Crystal record: HfNb3Ga2N2 (P3m1)

This crystal was built from HfV3Ga2N2 (P3m1) by replacing V by Nb.

Our DFT code relaxed the cell in r2SCAN, with our DFT code's soft PAW datasets, plane waves to 500 eV, Gaussian smearing of 0.1 eV. A copy was also relaxed with PBEsol (our DFT code).

Computing times, on virtual CPUs of a shared AMD EPYC server
Method | k-points | One run
r2SCAN (our DFT code) | 14×14×3 | 91 s on 1 CPU
PBEsol (our DFT code) | 14×14×3 | 57 s on 1 CPU
r2SCAN+rVV10 (VASP) | 14×14×3 | not given
HSE06 (our DFT code) | 11×11×3 | 87 s on 6 CPUs
One run is the wall time to compute the 8-atom cell from scratch, at fixed geometry with those k-points, plus any analysis of its bands, orbitals and charges, which differs between methods.

The resistivity is only the part that phonons cause in a perfect, ordered crystal, by the Boltzmann equation with harmonic phonons and no thermal expansion. In tests, half of 74 compounds measured 1.1 to 2 times r2SCAN's value, or 1.2 to 2.1 times PBEsol's, in part from their defects. A quarter measured more, carbides often several times as much, and a few about a third less than was computed. Spin-orbit coupling is left out, and can matter with Hf: in tests with Ta, W, Re, Ir and Pt, leaving it out put the resistivity 4 to 36% low. With a mean free path under about 3 nm a real metal's resistivity begins to saturate. That is left out, and may be why PBEsol puts titanium's and vanadium's about 25% high. Vanadium's is 60% high in r2SCAN, which makes its coupling too strong. The mean over directions is the inverse of the mean conductivity, and is near a polycrystal's value.

Formation energy (eV/atom): r2SCAN gives −0.878, PBEsol gives −0.913
Volume per atom (Å³): r2SCAN gives 14.42, PBEsol gives 14.21
Resistivity from phonons at 300 K (mean over directions), in μΩ cm: r2SCAN gives 54.9, PBEsol gives 40.0
Bulk modulus (GPa): PBEsol gives 181

It has no band gap in r2SCAN, and the states at the Fermi level are mainly Nb d. It has none in HSE06 either.

At 0 K, r2SCAN finds no imaginary vibration in a supercell of 400 atoms.

The crystal is trigonal (P3m1). Its primitive cell in extended XYZ format, in Å:
8
Lattice="3.131 0 0 -1.5655 2.7115 0 0 0 13.5885" pbc="T T T"
N 1.565 0.904 5.613
N 1.565 0.904 12.376
Nb 0 0 4.419
Nb 0 1.808 6.81
Nb 0 1.808 11.116
Ga 0 0 8.965
Ga 0 1.808 2.263
Hf 0 0 0.037